Relaxed structures: Co7Pd2Ni5

The amount of Au in Co7Pd2Ni5 was varied, by putting it in place of one Pd atom (next to 6 Ni and 6 Pd) in cells of 42 and 28 atoms. In each cell the atoms and the lattice relaxed.

Co7Pd2Ni5 (P3m1), spin-polarized, relaxed in r2SCAN:
{"group": "P3m1", "cell": {"a": 2.536, "c": 28.616}, "sites": [["Co", "1a", 0, 0, 0.3969], ["Co", "1a", 0, 0, 0.5347], ["Co", "1a", 0, 0, 0.6724], ["Co", "1a", 0, 0, 0.8107], ["Co", "1c", "2/3", "1/3", 0.465], ["Co", "1c", "2/3", "1/3", 0.604], ["Co", "1c", "2/3", "1/3", 0.7432], ["Ni", "1a", 0, 0, 0.258], ["Ni", "1a", 0, 0, 0.9659], ["Ni", "1c", "2/3", "1/3", 0.0333], ["Ni", "1c", "2/3", "1/3", 0.1893], ["Ni", "1c", "2/3", "1/3", 0.328], ["Pd", "1a", 0, 0, 0.1113], ["Pd", "1c", "2/3", "1/3", 0.8873]]}

Au substituting for Pd (next to 6 Ni and 6 Pd) in Co7Pd2Ni5 (P3m1), 16.7% Au, spin-polarized, relaxed in r2SCAN:
{"group": "P31m", "cell": {"a": 4.403, "c": 28.673}, "sites": [["Au", "1a", 0, 0, 0.1116], ["Co", "1a", 0, 0, 0.3977], ["Co", "1a", 0, 0, 0.535], ["Co", "1a", 0, 0, 0.6722], ["Co", "1a", 0, 0, 0.8101], ["Co", "2b", "1/3", "2/3", 0.3975], ["Co", "2b", "1/3", "2/3", 0.5351], ["Co", "2b", "1/3", "2/3", 0.6722], ["Co", "2b", "1/3", "2/3", 0.8101], ["Co", "3c", 0, 0.6666, 0.4654], ["Co", "3c", 0, 0.6666, 0.7427], ["Co", "3c", 0, 0.6667, 0.604], ["Ni", "1a", 0, 0, 0.2587], ["Ni", "1a", 0, 0, 0.9649], ["Ni", "2b", "1/3", "2/3", 0.2591], ["Ni", "2b", "1/3", "2/3", 0.9648], ["Ni", "3c", 0, 0.6625, 0.1905], ["Ni", "3c", 0, 0.6647, 0.032], ["Ni", "3c", 0, 0.6676, 0.3288], ["Pd", "2b", "1/3", "2/3", 0.1112], ["Pd", "3c", 0, 0.6667, 0.8864]]}

Au substituting for Pd (next to 6 Ni and 6 Pd) in Co7Pd2Ni5 (P3m1), 16.7% Au, spin-polarized, relaxed in PBEsol:
{"group": "P31m", "cell": {"a": 4.375, "c": 28.374}, "sites": [["Au", "1a", 0, 0, 0.1115], ["Co", "1a", 0, 0, 0.3978], ["Co", "1a", 0, 0, 0.5352], ["Co", "1a", 0, 0, 0.6725], ["Co", "1a", 0, 0, 0.8095], ["Co", "2b", "1/3", "2/3", 0.3977], ["Co", "2b", "1/3", "2/3", 0.5352], ["Co", "2b", "1/3", "2/3", 0.6725], ["Co", "2b", "1/3", "2/3", 0.8096], ["Co", "3c", 0, 0.6666, 0.7419], ["Co", "3c", 0, 0.6666, 0.466], ["Co", "3c", 0, 0.6666, 0.6039], ["Ni", "1a", 0, 0, 0.259], ["Ni", "1a", 0, 0, 0.9644], ["Ni", "2b", "1/3", "2/3", 0.2592], ["Ni", "2b", "1/3", "2/3", 0.9641], ["Ni", "3c", 0, 0.6644, 0.0324], ["Ni", "3c", 0, 0.6646, 0.1905], ["Ni", "3c", 0, 0.6669, 0.329], ["Pd", "2b", "1/3", "2/3", 0.1115], ["Pd", "3c", 0, 0.6667, 0.8864]]}

Au substituting for Pd (next to 6 Ni and 6 Pd) in Co7Pd2Ni5 (P3m1), 25% Au, spin-polarized, relaxed in r2SCAN:
28
Lattice="2.5487 0 0 -1.2743 2.2072 0 0 0 57.3606" pbc="T T T"
Ni 1.274 0.736 0.814
Au 0 0 3.199
Ni 1.274 0.736 5.588
Ni 0 0 7.52
Ni 1.274 0.736 9.517
Co 0 0 11.486
Co 1.274 0.736 13.429
Co 0 0 15.42
Co 1.274 0.736 17.397
Co 0 0 19.348
Co 1.274 0.736 21.368
Co 0 0 23.297
Pd 1.274 0.736 25.48
Ni 0 0 27.726
Ni 1.274 0.736 29.647
Pd 0 0 31.872
Ni 1.274 0.736 34.095
Ni 0 0 36.052
Ni 1.274 0.736 38.05
Co 0 0 40.017
Co 1.274 0.736 41.962
Co 0 0 43.951
Co 1.274 0.736 45.931
Co 0 0 47.879
Co 1.274 0.736 49.901
Co 0 0 51.829
Pd 1.274 0.736 54.013
Ni 0 0 56.258

Au substituting for Pd (next to 6 Ni and 6 Pd) in Co7Pd2Ni5 (P3m1), 25% Au, spin-polarized, relaxed in PBEsol:
28
Lattice="2.5312 0 0 -1.2656 2.1921 0 0 0 56.7793" pbc="T T T"
Ni 1.266 0.731 0.825
Au 0 0 3.165
Ni 1.266 0.731 5.501
Ni 0 0 7.443
Ni 1.266 0.731 9.421
Co 0 0 11.369
Co 1.266 0.731 13.304
Co 0 0 15.266
Co 1.266 0.731 17.215
Co 0 0 19.159
Co 1.266 0.731 21.129
Co 0 0 23.047
Pd 1.266 0.731 25.223
Ni 0 0 27.426
Ni 1.266 0.731 29.36
Pd 0 0 31.555
Ni 1.266 0.731 33.746
Ni 0 0 35.692
Ni 1.266 0.731 37.672
Co 0 0 39.619
Co 1.266 0.731 41.555
Co 0 0 43.516
Co 1.266 0.731 45.465
Co 0 0 47.41
Co 1.266 0.731 49.38
Co 0 0 51.297
Pd 1.266 0.731 53.474
Ni 0 0 55.676
